Relaxed structures: TiWRu3Co3

In TiWRu3Co3, a fraction x of the Co atoms was replaced by Ni. Every composition used one cell of 16 atoms with 6 of these sites, and the atoms and the lattice relaxed.

TiWRu3Co2Ni (I212121), relaxed in PBEsol (VASP):
{"group": "I2_12_12_1", "cell": {"a": 5.223, "b": 5.223, "c": 14.727}, "sites": [["Co", "4b", 0.25, 0.002, 0], ["Co", "4c", 0, 0.25, 0.1188], ["Ni", "4c", 0, 0.25, 0.6201], ["Ru", "4a", 0.2479, 0, 0.25], ["Ru", "4c", 0, 0.25, 0.3785], ["Ru", "4c", 0, 0.25, 0.8778], ["Ti", "4a", 0.2459, 0.5, 0.25], ["W", "4b", 0.25, 0.4943, 0]]}

TiWRu3CoNi2 (P-4m2), relaxed in r2SCAN (VASP):
{"group": "P-4m2", "cell": {"a": 3.703, "c": 7.471}, "sites": [["Co", "1b", 0.5, 0.5, 0], ["Ni", "2g", 0, 0.5, 0.2391], ["Ru", "1c", 0.5, 0.5, 0.5], ["Ru", "2g", 0, 0.5, 0.7582], ["Ti", "1d", 0, 0, 0.5], ["W", "1a", 0, 0, 0]]}

TiWRu3CoNi2 (P-4m2), relaxed in PBEsol (VASP):
{"group": "P-4m2", "cell": {"a": 3.686, "c": 7.418}, "sites": [["Co", "1b", 0.5, 0.5, 0], ["Ni", "2g", 0, 0.5, 0.2401], ["Ru", "1c", 0.5, 0.5, 0.5], ["Ru", "2g", 0, 0.5, 0.7568], ["Ti", "1d", 0, 0, 0.5], ["W", "1a", 0, 0, 0]]}

Ti2W2Ru6CoNi5 (I-42m), relaxed in PBEsol (VASP):
{"group": "I-42m", "cell": {"a": 5.222, "c": 14.806}, "sites": [["Co", "2b", 0, 0, 0.5], ["Ni", "2a", 0, 0, 0], ["Ni", "8i", 0.2496, 0.2496, 0.6201], ["Ru", "4e", 0, 0, 0.2488], ["Ru", "8i", 0.2484, 0.2484, 0.3781], ["Ti", "4d", 0, 0.5, 0.25], ["W", "4c", 0, 0.5, 0]]}

TiWRu3Ni3 (P-4m2), relaxed in r2SCAN (VASP):
{"group": "P-4m2", "cell": {"a": 3.721, "c": 7.424}, "sites": [["Ni", "1b", 0.5, 0.5, 0], ["Ni", "2g", 0, 0.5, 0.239], ["Ru", "1c", 0.5, 0.5, 0.5], ["Ru", "2g", 0, 0.5, 0.757], ["Ti", "1d", 0, 0, 0.5], ["W", "1a", 0, 0, 0]]}

TiWRu3Ni3 (P-4m2), relaxed in PBEsol (VASP):
{"group": "P-4m2", "cell": {"a": 3.702, "c": 7.381}, "sites": [["Ni", "1b", 0.5, 0.5, 0], ["Ni", "2g", 0, 0.5, 0.2401], ["Ru", "1c", 0.5, 0.5, 0.5], ["Ru", "2g", 0, 0.5, 0.7558], ["Ti", "1d", 0, 0, 0.5], ["W", "1a", 0, 0, 0]]}
